Relaxed structures: GaBNSb

One point defect at a time was put into GaBNSb: B vacancy; B-on-Ga antisite; H interstitial. The perfect cell has 28 atoms. Its lattice was held, and the atoms relaxed.

A neutral B vacancy in GaBNSb (R3m), 28-atom cell, relaxed in rev-vdW-DF2 (VASP):
{"group": "R3", "cell": {"a": 9.245, "c": 17.465}, "sites": [["B", "9b", 0.0537, 0.8097, 0.692], ["B", "9b", 0.148, 0.425, 0.0241], ["Ga", "3a", 0, 0, 0.4793], ["Ga", "9b", 0.0436, 0.8163, 0.1463], ["Ga", "9b", 0.1407, 0.4244, 0.4815], ["N", "3a", 0, 0, 0.1196], ["N", "9b", 0.0526, 0.8119, 0.7781], ["N", "9b", 0.1459, 0.4273, 0.1103], ["Sb", "3a", 0, 0, 0.6327], ["Sb", "9b", 0.0576, 0.8123, 0.2994], ["Sb", "9b", 0.1597, 0.4513, 0.6334]]}

A neutral B-on-Ga antisite in GaBNSb (R3m), 28-atom cell, relaxed in rev-vdW-DF2 (VASP):
{"group": "R3", "cell": {"a": 9.245, "c": 17.465}, "sites": [["B", "3a", 0, 0, 0.3196], ["B", "3a", 0, 0, 0.8846], ["B", "9b", 0.0466, 0.8149, 0.5482], ["B", "9b", 0.1548, 0.443, 0.8829], ["Ga", "9b", 0.0508, 0.7979, 0.0033], ["Ga", "9b", 0.1439, 0.4211, 0.3404], ["N", "3a", 0, 0, 0.9711], ["N", "9b", 0.0469, 0.8123, 0.6358], ["N", "9b", 0.1877, 0.4783, 0.9688], ["Sb", "3a", 0, 0, 0.4808], ["Sb", "9b", 0.0495, 0.8062, 0.1549], ["Sb", "9b", 0.1368, 0.4272, 0.497]]}

A neutral H interstitial in GaBNSb (R3m), 28-atom cell, relaxed in rev-vdW-DF2 (VASP):
29
Lattice="5.2415 -1.0087 -5.8218 1.7472 -5.0437 5.8218 -3.4944 -4.0349 -5.8218" pbc="T T T"
B 1.793 -4.971 -11.223
N 1.922 -4.837 -9.711
Sb 3.482 -6.166 -6.469
Sb 0.001 -6.01 -6.418
Sb 1.777 -3.031 -6.318
B 3.501 -4.214 -5.469
B 1.706 -7.09 -5.419
B 0.019 -4.055 -5.342
N 3.493 -4.61 -3.971
N 1.699 -7.151 -3.889
N 0.03 -4.037 -3.824
H 3.484 -3.682 -3.463
Ga 3.489 -1.743 -3.403
Ga -0.078 -8.019 -3.267
Ga 1.67 -5.232 -3.267
Ga 5.33 -5.197 -3.264
Ga -1.758 -4.994 -3.276
Ga 3.562 -8.023 -3.209
Ga 0.025 -1.998 -3.201
Sb 0.055 -8.09 -0.616
Sb 5.227 -5.071 -0.587
Sb 1.729 -5.015 -0.626
Sb -0.038 -1.999 -0.508
B 0.03 -6.085 0.391
B 3.433 -6.013 0.422
B 1.747 -2.99 0.401
N 0.07 -6.094 1.923
N 3.312 -5.86 1.934
N 1.704 -2.98 1.931
